Relaxed structures: La4N2O3

Biaxial strain was applied to La4N2O3 in the (001) plane. Positive strain is tensile. Indices refer to the conventional cell of the ordered crystal (C2/m). The atoms and the rest of the lattice relaxed, so that the only stress is the imposed one.

La4N2O3 (C2/m), relaxed in PBEsol (VASP):
{"group": "C2/m", "cell": {"a": 12.118, "b": 3.665, "c": 9.289, "beta": 124.94}, "sites": [["La", "4i", 0.0814, 0.5, 0.8855], ["La", "4i", 0.2485, 0.5, 0.6643], ["N", "4i", 0.1414, 0.5, 0.3576], ["O", "2a", 0, 0, 0], ["O", "4i", 0.1878, 0, 0.8302]]}

La4N2O3 (C2/m), +0.8% biaxial strain in the (001) plane, relaxed in HSE06 (VASP):
{"group": "C2/m", "cell": {"a": 12.277, "b": 3.713, "c": 9.337, "beta": 125.06}, "sites": [["La", "4i", 0.0814, 0.5, 0.8835], ["La", "4i", 0.2475, 0, 0.3345], ["N", "4i", 0.1401, 0.5, 0.3575], ["O", "2a", 0, 0, 0], ["O", "4i", 0.1867, 0, 0.8297]]}

La4N2O3 (C2/m), +0.8% biaxial strain in the (001) plane, relaxed in PBEsol (VASP):
{"group": "C2/m", "cell": {"a": 12.215, "b": 3.694, "c": 9.252, "beta": 125.31}, "sites": [["La", "4i", 0.0817, 0.5, 0.8853], ["La", "4i", 0.2493, 0, 0.3338], ["N", "4i", 0.1418, 0.5, 0.3569], ["O", "2a", 0, 0, 0], ["O", "4i", 0.1866, 0, 0.8299]]}

La4N2O3 (C2/m), +0.8% biaxial strain in the (001) plane, relaxed in r2SCAN (VASP):
{"group": "C2/m", "cell": {"a": 12.289, "b": 3.722, "c": 9.346, "beta": 125.05}, "sites": [["La", "4i", 0.0813, 0.5, 0.8839], ["La", "4i", 0.2485, 0, 0.3341], ["N", "4i", 0.1401, 0.5, 0.3571], ["O", "2a", 0, 0, 0], ["O", "4i", 0.1877, 0, 0.8295]]}

La4N2O3 (C2/m), +1.6% biaxial strain in the (001) plane, relaxed in HSE06 (VASP):
{"group": "C2/m", "cell": {"a": 12.375, "b": 3.742, "c": 9.313, "beta": 125.44}, "sites": [["La", "4i", 0.0817, 0.5, 0.8831], ["La", "4i", 0.2452, 0, 0.3327], ["N", "4i", 0.1404, 0.5, 0.357], ["O", "2a", 0, 0, 0], ["O", "4i", 0.1859, 0, 0.8297]]}

La4N2O3 (C2/m), +1.6% biaxial strain in the (001) plane, relaxed in PBEsol (VASP):
{"group": "C2/m", "cell": {"a": 12.312, "b": 3.723, "c": 9.219, "beta": 125.68}, "sites": [["La", "4i", 0.082, 0.5, 0.885], ["La", "4i", 0.2472, 0, 0.3319], ["N", "4i", 0.1422, 0.5, 0.3562], ["O", "2a", 0, 0, 0], ["O", "4i", 0.1856, 0, 0.8297]]}

La4N2O3 (C2/m), +1.6% biaxial strain in the (001) plane, relaxed in r2SCAN (VASP):
{"group": "C2/m", "cell": {"a": 12.387, "b": 3.751, "c": 9.314, "beta": 125.42}, "sites": [["La", "4i", 0.0816, 0.5, 0.8835], ["La", "4i", 0.2463, 0, 0.3323], ["N", "4i", 0.1405, 0.5, 0.3565], ["O", "2a", 0, 0, 0], ["O", "4i", 0.1868, 0, 0.8294]]}

La4N2O3 (C2/m), +2.4% biaxial strain in the (001) plane, relaxed in HSE06 (VASP):
{"group": "C2/m", "cell": {"a": 12.472, "b": 3.771, "c": 9.294, "beta": 125.84}, "sites": [["La", "4i", 0.0821, 0.5, 0.8827], ["La", "4i", 0.243, 0, 0.331], ["N", "4i", 0.1407, 0.5, 0.3565], ["O", "2a", 0, 0, 0], ["O", "4i", 0.1851, 0, 0.8299]]}

La4N2O3 (C2/m), +2.4% biaxial strain in the (001) plane, relaxed in PBEsol (VASP):
{"group": "C2/m", "cell": {"a": 12.409, "b": 3.753, "c": 9.19, "beta": 126.05}, "sites": [["La", "4i", 0.0823, 0.5, 0.8846], ["La", "4i", 0.2449, 0, 0.3301], ["N", "4i", 0.1426, 0.5, 0.3556], ["O", "2a", 0, 0, 0], ["O", "4i", 0.1846, 0, 0.8297]]}

La4N2O3 (C2/m), +2.4% biaxial strain in the (001) plane, relaxed in r2SCAN (VASP):
{"group": "C2/m", "cell": {"a": 12.484, "b": 3.781, "c": 9.287, "beta": 125.8}, "sites": [["La", "4i", 0.0819, 0.5, 0.883], ["La", "4i", 0.2441, 0, 0.3304], ["N", "4i", 0.1408, 0.5, 0.356], ["O", "2a", 0, 0, 0], ["O", "4i", 0.1859, 0, 0.8293]]}

La4N2O3 (C2/m), +2.4% biaxial strain in the (001) plane, other dimensions held, relaxed in HSE06 (VASP):
{"group": "C2/m", "cell": {"a": 12.472, "b": 3.771, "c": 9.444, "beta": 125.32}, "sites": [["La", "4i", 0.0828, 0.5, 0.8838], ["La", "4i", 0.2428, 0, 0.3331], ["N", "4i", 0.1402, 0.5, 0.3573], ["O", "2a", 0, 0, 0], ["O", "4i", 0.1869, 0, 0.8338]]}

La4N2O3 (C2/m), +2.4% biaxial strain in the (001) plane, other dimensions held, relaxed in PBEsol (VASP):
{"group": "C2/m", "cell": {"a": 12.409, "b": 3.753, "c": 9.363, "beta": 125.59}, "sites": [["La", "4i", 0.0831, 0.5, 0.8856], ["La", "4i", 0.2445, 0, 0.3322], ["N", "4i", 0.1418, 0.5, 0.3567], ["O", "2a", 0, 0, 0], ["O", "4i", 0.1872, 0, 0.8339]]}

La4N2O3 (C2/m), +2.4% biaxial strain in the (001) plane, other dimensions held, relaxed in r2SCAN (VASP):
{"group": "C2/m", "cell": {"a": 12.484, "b": 3.781, "c": 9.454, "beta": 125.33}, "sites": [["La", "4i", 0.0827, 0.5, 0.8843], ["La", "4i", 0.2438, 0, 0.3326], ["N", "4i", 0.1402, 0.5, 0.3567], ["O", "2a", 0, 0, 0], ["O", "4i", 0.1882, 0, 0.8334]]}
